Relaxed structures: TiSi3C4

In TiSi3C4, every Ti atom was replaced by Hf or Ta. Each began in the structure of TiSi3C4, and the atoms and the lattice relaxed within its symmetry.

TiSi3C4 (P3m1), relaxed in r2SCAN (VASP):
{"group": "P3m1", "cell": {"a": 3.138, "c": 10.333}, "sites": [["C", "1a", 0, 0, 0.0034], ["C", "1a", 0, 0, 0.4872], ["C", "1b", "1/3", "2/3", 0.2453], ["C", "1c", "2/3", "1/3", 0.7641], ["Si", "1a", 0, 0, 0.1878], ["Si", "1b", "1/3", "2/3", 0.431], ["Si", "1c", "2/3", "1/3", 0.9442], ["Ti", "1a", 0, 0, 0.6891]]}

TiSi3C4 (P3m1), relaxed in PBE (CP2K):
{"group": "P3m1", "cell": {"a": 3.148, "c": 10.374}, "sites": [["C", "1a", 0, 0, 0.0033], ["C", "1a", 0, 0, 0.4874], ["C", "1b", "1/3", "2/3", 0.2453], ["C", "1c", "2/3", "1/3", 0.7639], ["Si", "1a", 0, 0, 0.1878], ["Si", "1b", "1/3", "2/3", 0.4313], ["Si", "1c", "2/3", "1/3", 0.9441], ["Ti", "1a", 0, 0, 0.6889]]}

TaSi3C4 (P3m1), relaxed in LDA (GPAW):
{"group": "P3m1", "cell": {"a": 3.128, "c": 10.483}, "sites": [["C", "1a", 0, 0, 0.0062], ["C", "1a", 0, 0, 0.4813], ["C", "1b", "1/3", "2/3", 0.2436], ["C", "1c", "2/3", "1/3", 0.7705], ["Si", "1a", 0, 0, 0.1886], ["Si", "1b", "1/3", "2/3", 0.4271], ["Si", "1c", "2/3", "1/3", 0.9496], ["Ta", "1a", 0, 0, 0.685]]}

TaSi3C4 (P3m1), relaxed in PBE (CP2K):
{"group": "P3m1", "cell": {"a": 3.158, "c": 10.593}, "sites": [["C", "1a", 0, 0, 0.0062], ["C", "1a", 0, 0, 0.4811], ["C", "1b", "1/3", "2/3", 0.2435], ["C", "1c", "2/3", "1/3", 0.771], ["Si", "1a", 0, 0, 0.1884], ["Si", "1b", "1/3", "2/3", 0.4269], ["Si", "1c", "2/3", "1/3", 0.9495], ["Ta", "1a", 0, 0, 0.6855]]}
